Relaxed structures: InBNP

In InBNP, every P atom was replaced by As or Sb. Each began in the structure of InBNP, and the atoms and the lattice relaxed within its symmetry.

InBNP (P3m1), unstable to distortion according to a learned potential, relaxed in LDA (CP2K):
{"group": "P3m1", "cell": {"a": 2.881, "c": 14.641}, "sites": [["B", "1a", 0, 0, 0.4236], ["B", "1a", 0, 0, 0.5562], ["In", "1a", 0, 0, 0.2195], ["In", "1a", 0, 0, 0.7852], ["N", "1b", "1/3", "2/3", 0.4076], ["N", "1b", "1/3", "2/3", 0.9745], ["P", "1c", "2/3", "1/3", 0.0309], ["P", "1c", "2/3", "1/3", 0.6025]]}

InBNAs (P3m1), unstable to distortion according to a learned potential, relaxed in LDA (CP2K):
{"group": "P3m1", "cell": {"a": 2.925, "c": 15.052}, "sites": [["As", "1c", "2/3", "1/3", 0.0357], ["As", "1c", "2/3", "1/3", 0.6071], ["B", "1a", 0, 0, 0.4189], ["B", "1a", 0, 0, 0.5339], ["In", "1a", 0, 0, 0.2377], ["In", "1a", 0, 0, 0.8052], ["N", "1b", "1/3", "2/3", 0.394], ["N", "1b", "1/3", "2/3", 0.9675]]}

InBNSb (P3m1), unstable to distortion according to a learned potential, relaxed in rev-vdW-DF2 (VASP):
{"group": "P3m1", "cell": {"a": 3.111, "c": 16.027}, "sites": [["B", "1a", 0, 0, 0.4152], ["B", "1a", 0, 0, 0.5196], ["In", "1a", 0, 0, 0.2497], ["In", "1a", 0, 0, 0.8306], ["N", "1b", "1/3", "2/3", 0.3845], ["N", "1b", "1/3", "2/3", 0.954], ["Sb", "1c", "2/3", "1/3", 0.0348], ["Sb", "1c", "2/3", "1/3", 0.6116]]}

InBNSb (P3m1), unstable to distortion according to a learned potential, relaxed in LDA (CP2K):
{"group": "P3m1", "cell": {"a": 3.068, "c": 15.777}, "sites": [["B", "1a", 0, 0, 0.4147], ["B", "1a", 0, 0, 0.5204], ["In", "1a", 0, 0, 0.2495], ["In", "1a", 0, 0, 0.8326], ["N", "1b", "1/3", "2/3", 0.3848], ["N", "1b", "1/3", "2/3", 0.951], ["Sb", "1c", "2/3", "1/3", 0.0349], ["Sb", "1c", "2/3", "1/3", 0.6122]]}

InBNAs (P3m1), held on the lattice of InBNP, relaxed in rev-vdW-DF2 (VASP):
{"group": "P3m1", "cell": {"a": 2.922, "c": 14.938}, "sites": [["As", "1c", "2/3", "1/3", 0.0372], ["As", "1c", "2/3", "1/3", 0.611], ["B", "1a", 0, 0, 0.4178], ["B", "1a", 0, 0, 0.5317], ["In", "1a", 0, 0, 0.239], ["In", "1a", 0, 0, 0.8085], ["N", "1b", "1/3", "2/3", 0.3882], ["N", "1b", "1/3", "2/3", 0.9668]]}

InBNAs (P3m1), held on the lattice of InBNP, relaxed in LDA (CP2K):
{"group": "P3m1", "cell": {"a": 2.88, "c": 14.647}, "sites": [["As", "1c", "2/3", "1/3", 0.0374], ["As", "1c", "2/3", "1/3", 0.6111], ["B", "1a", 0, 0, 0.4169], ["B", "1a", 0, 0, 0.5342], ["In", "1a", 0, 0, 0.2334], ["In", "1a", 0, 0, 0.8099], ["N", "1b", "1/3", "2/3", 0.3916], ["N", "1b", "1/3", "2/3", 0.9653]]}
